Relaxed structures: In6N5As

In In6N5As, every In atom was replaced by Al or Ga. Each began in the structure of In6N5As, and the atoms and the lattice relaxed within its symmetry.

In6N5As (P31m), relaxed in N12 (VASP):
{"group": "P31m", "cell": {"a": 6.321, "c": 5.9}, "sites": [["As", "1a", 0, 0, 0.1248], ["In", "1a", 0, 0, 0.5649], ["In", "2b", "1/3", "2/3", 0.4889], ["In", "3c", 0, 0.3809, 0.9846], ["N", "2b", "1/3", "2/3", 0.1211], ["N", "3c", 0, 0.3486, 0.6188]]}

In6N5As (P31m), relaxed in r2SCAN+D3(BJ) (our DFT code):
{"group": "P31m", "cell": {"a": 6.326, "c": 5.91}, "sites": [["As", "1a", 0, 0, 0.1243], ["In", "1a", 0, 0, 0.5643], ["In", "2b", "1/3", "2/3", 0.4888], ["In", "3c", 0, 0.3824, 0.9845], ["N", "2b", "1/3", "2/3", 0.1216], ["N", "3c", 0, 0.3484, 0.619]]}

Ga6N5As (P31m), relaxed in N12 (VASP):
{"group": "P31m", "cell": {"a": 5.725, "c": 5.366}, "sites": [["As", "1a", 0, 0, 0.1241], ["Ga", "1a", 0, 0, 0.5646], ["Ga", "2b", "1/3", "2/3", 0.4885], ["Ga", "3c", 0, 0.3846, 0.984], ["N", "2b", "1/3", "2/3", 0.1204], ["N", "3c", 0, 0.3518, 0.6205]]}

Ga6N5As (P31m), relaxed in r2SCAN+D3(BJ) (our DFT code):
{"group": "P31m", "cell": {"a": 5.726, "c": 5.379}, "sites": [["As", "1a", 0, 0, 0.1254], ["Ga", "1a", 0, 0, 0.5635], ["Ga", "2b", "1/3", "2/3", 0.4878], ["Ga", "3c", 0, 0.3843, 0.9837], ["N", "2b", "1/3", "2/3", 0.1207], ["N", "3c", 0, 0.3513, 0.621]]}
